Crystal record: ZrPdNiAl (P-6m2)

This crystal was built from HfPdNiAl (P-6m2) by replacing Hf by Zr.

r2SCAN: meta-GGA DFT (VASP), gave the structure
HSE06: hybrid DFT (VASP), at the r2SCAN geometry
RPA@r2SCAN: random-phase approximation (VASP), at the r2SCAN geometry
PET-OMat-S: machine-learned potential, relaxed for itself

Computing times, on virtual CPUs of a shared Intel Xeon server
Method | k-points | One run
r2SCAN (VASP) | 11×11×5 | not given
r2SCAN (GPAW) | 11×11×5 | 3.6 min on 6 CPUs
LAK (VASP) | 11×11×5 | not given
TM (VASP) | 11×11×5 | not given
HSE06 (VASP) | 10×10×4 | not given
RPA@r2SCAN (VASP) | n/a | not given
PET-OMat-S | n/a | under 1 s on 1 CPU
PBEsol+DMFT (w2dynamics) | 12×12×6 | not given
One run is the wall time to compute the 8-atom cell from scratch, at fixed geometry with those k-points, plus any analysis of its bands, orbitals and charges, which differs between methods. HSE06 (VASP) takes its exact exchange from every second k-point along each axis. The RPA's time for a cell covers about twenty starts of its program, on the primitive cell and several k-meshes, which count as one run. DMFT's k-points and times are for primitive cells, which can have fewer atoms, and one run covers its bands and all the iterations of its loop.

The properties listed below are for a state with no moment on Ni. The RPA's numerical error is about 5 meV per atom in a crystal with a clear gap and 15 in one without, or at times three times that, so it doesn't resolve smaller differences. Its formation energies count from magnetic elements whose own energies can be 0.1 to 0.2 eV per atom off. HSE06 tends to make a metal's bands too wide and its moments too large, so a GGA is often nearer to measurement. The density of states is a broadened average over interpolated bands, and can be 20% or more from the value at the Fermi level itself.

Property | Method and value
Formation energy (eV/atom) | r2SCAN gives −0.736, RPA@r2SCAN gives −0.707, PET-OMat-S gives −0.721
Volume per atom (Å³) | r2SCAN gives 15.83, PET-OMat-S gives 16.06
Bulk modulus (GPa) | PET-OMat-S gives 146
Density of states at E_F (states/eV per atom) | r2SCAN gives 0.64, HSE06 gives 0.51

It has no band gap in r2SCAN. It has none in HSE06 either. Dynamical mean-field theory (PBEsol+DMFT in w2dynamics; U = 8.5 eV and J = 0.93 eV on Ni d; U = 5.1 eV and J = 0.7 eV on Pd d) describes the paramagnet at 600 K. Such results depend on U and J. The paramagnet is a Fermi liquid. It has a mass enhancement of 1.1 and no large unscreened d moment.

At 0 K, PET-OMat-S finds no imaginary vibration in a supercell of 32 atoms.

The crystal is hexagonal (P-6m2). Its primitive cell in POSCAR format:
ZrPdNiAl
1.0
4.1746 0 0
-2.0873 3.6153 0
0 0 8.3906
Al Ni Pd Zr
2 2 2 2
Direct
0.6667 0.3333 0.2678
0.6667 0.3333 0.7322
0 0 0.3385
0 0 0.6615
0.3333 0.6667 0.1684
0.3333 0.6667 0.8316
0 0 0
0.3333 0.6667 0.5